Relaxed structures: FeIr3

Biaxial strain was applied to FeIr3 in the (001) plane. Positive strain is tensile. The atoms and the rest of the lattice relaxed, so that the only stress is the imposed one.

FeIr3 (P4/mmm), spin-polarized, relaxed in BEEF-vdW (VASP):
{"group": "P4/mmm", "cell": {"a": 3.837, "c": 3.818}, "sites": [["Fe", "1a", 0, 0, 0], ["Ir", "1c", 0.5, 0.5, 0], ["Ir", "2e", 0, 0.5, 0.5]]}

FeIr3 (P4/mmm), +0.75% biaxial strain in the (001) plane, spin-polarized, relaxed in PBEsol (our DFT code):
{"group": "Pmmm", "cell": {"a": 3.745, "b": 3.791, "c": 3.797}, "sites": [["Fe", "1a", 0, 0, 0], ["Ir", "1d", 0.5, 0, 0.5], ["Ir", "1f", 0.5, 0.5, 0], ["Ir", "1g", 0, 0.5, 0.5]]}

FeIr3 (P4/mmm), +0.75% biaxial strain in the (001) plane, spin-polarized, relaxed in BEEF-vdW (VASP):
{"group": "Pmmm", "cell": {"a": 3.811, "b": 3.847, "c": 3.866}, "sites": [["Fe", "1a", 0, 0, 0], ["Ir", "1d", 0.5, 0, 0.5], ["Ir", "1f", 0.5, 0.5, 0], ["Ir", "1g", 0, 0.5, 0.5]]}

FeIr3 (P4/mmm), +1.5% biaxial strain in the (001) plane, spin-polarized, relaxed in PBEsol (our DFT code):
{"group": "Pmmm", "cell": {"a": 3.721, "b": 3.819, "c": 3.826}, "sites": [["Fe", "1a", 0, 0, 0], ["Ir", "1d", 0.5, 0, 0.5], ["Ir", "1f", 0.5, 0.5, 0], ["Ir", "1g", 0, 0.5, 0.5]]}

FeIr3 (P4/mmm), +1.5% biaxial strain in the (001) plane, spin-polarized, relaxed in BEEF-vdW (VASP):
{"group": "Pmmm", "cell": {"a": 3.785, "b": 3.876, "c": 3.895}, "sites": [["Fe", "1a", 0, 0, 0], ["Ir", "1d", 0.5, 0, 0.5], ["Ir", "1f", 0.5, 0.5, 0], ["Ir", "1g", 0, 0.5, 0.5]]}

FeIr3 (P4/mmm), +2.25% biaxial strain in the (001) plane, spin-polarized, relaxed in PBEsol (our DFT code):
{"group": "Pmmm", "cell": {"a": 3.697, "b": 3.847, "c": 3.854}, "sites": [["Fe", "1a", 0, 0, 0], ["Ir", "1d", 0.5, 0, 0.5], ["Ir", "1f", 0.5, 0.5, 0], ["Ir", "1g", 0, 0.5, 0.5]]}

FeIr3 (P4/mmm), +2.25% biaxial strain in the (001) plane, spin-polarized, relaxed in BEEF-vdW (VASP):
{"group": "Pmmm", "cell": {"a": 3.759, "b": 3.904, "c": 3.923}, "sites": [["Fe", "1a", 0, 0, 0], ["Ir", "1d", 0.5, 0, 0.5], ["Ir", "1f", 0.5, 0.5, 0], ["Ir", "1g", 0, 0.5, 0.5]]}

FeIr3 (P4/mmm), +2.25% biaxial strain in the (001) plane, other dimensions held, spin-polarized, relaxed in PBEsol (our DFT code):
{"group": "Pmmm", "cell": {"a": 3.769, "b": 3.847, "c": 3.854}, "sites": [["Fe", "1a", 0, 0, 0], ["Ir", "1d", 0.5, 0, 0.5], ["Ir", "1f", 0.5, 0.5, 0], ["Ir", "1g", 0, 0.5, 0.5]]}

FeIr3 (P4/mmm), +2.25% biaxial strain in the (001) plane, other dimensions held, spin-polarized, relaxed in BEEF-vdW (VASP):
{"group": "Pmmm", "cell": {"a": 3.837, "b": 3.904, "c": 3.923}, "sites": [["Fe", "1a", 0, 0, 0], ["Ir", "1d", 0.5, 0, 0.5], ["Ir", "1f", 0.5, 0.5, 0], ["Ir", "1g", 0, 0.5, 0.5]]}
